Orthorhombic Cd2CrMnO5 from first principles

The starting structure is that of Ca2MnAlO5 (Ima2), with Al replaced by Cr, and Ca replaced by Cd.

VASP relaxed the atoms and the lattice in PBE+U, with PBE PAW potentials (O, Cr_pv, Mn_pv, Cd), a 520 eV cutoff, Gaussian smearing of 0.05 eV, U = 3.7 eV on Cr d, U = 3.9 eV on Mn d and 4×4×4 k-points along the computed cell's own vectors. r2SCAN was run once at that geometry, with no U, from the same starting spins. Its potential for Cr has the 3p shell in the core. The spins are collinear and spin–orbit coupling is left out, so no moment has an orbital part. An atom's moment is the part within a sphere round it, so the atoms' moments needn't add up to the cell's. In a test, such moments on V to Ni lay typically 0.2 to 0.4 μB from measured ordered moments. In a test, a search of spin orders like the one below ended with antiparallel spins for three in four known antiferromagnets, and with parallel ones for seven in eight ferromagnets.

Computing times, on virtual CPUs of a shared Intel Xeon server
Method | k-points | Work | Runs | Total CPU time
PBE+U (VASP) | 4×4×4 | 1 cell of 18 atoms, relaxed | 9 | 3.3 h
r2SCAN (VASP) | 4×4×4 | 1 cell of 18 atoms, fixed geometry | 1 | 40 min
A total includes any relaxation, mostly from another method's geometry, and further runs for band edges, spin states, other properties or references, whose cells and meshes can differ.

A machine-learned potential finds that the relaxed structure, once disturbed, distorts and gains about 21 meV per atom or more. In a metal, r2SCAN tends to overstate moments. The PBE+U formation energy is against the pure elements, each relaxed by the same method but with no U on Cr or Mn. It includes the fitted corrections of Wang et al. (2021) that the Materials Project uses: −0.687 eV for each O, −1.999 eV for each Cr and −1.668 eV for each Mn. In a test on known compounds, such values lay typically 0.05 eV per atom from measured enthalpies, and over 0.18 in one case of ten. It doesn't show whether the crystal is stable against other compounds.

The crystal is orthorhombic, Ima2 (No. 46), with a = 14.975 Å, b = 5.517 Å, c = 5.597 Å. These and the sites are of the conventional cell, and the computed one has 18 atoms.

Element | Site | Position | Spin moment in PBE+U (μB) | Spin moment in r2SCAN (μB)
O | 4b | 3/4, 0.1543, 0.1195 | −0.07 | −0.03
O | 8c | 0.1466, 0.3918, 0.0628 | −0.04 | −0.01
O | 8c | 0.5298, 0.2411, 0.2456 | −0.06 | 0.00
Cr | 4b | 3/4, 0.0370, 0.4581 | 2.83 | 2.71
Mn | 4a | 0, 0, 0.4990 | 4.15 | 4.00
Cd | 8c | 0.1135, 0.4947, 0.4733 | 0.02 | 0.02

Net spin moment of the 18-atom cell: PBE+U gives 13.97 μB, r2SCAN gives 13.96 μB
Formation energy: PBE+U gives −1.641 eV/atom
Volume: PBE+U gives 12.85 Å³ per atom

In PBE+U the state given has parallel spins, and no gap or one of under 0.1 eV. Its spins started with sizes of 4 μB on Cr and 5 μB on Mn. The crystal was first relaxed from a start with parallel spins, and two other patterns of signs were then tried at that geometry. The first state is the one given. The nearest other had antiparallel spins that don't cancel, with a net moment of 3.13 μB for this cell, and lay 29 meV per atom of Cr or Mn above it. An order that wasn't tried may lie lower. The relaxation kept the symmetry of the atoms and their starting spins. Any distortions of under 0.02 Å were then averaged out.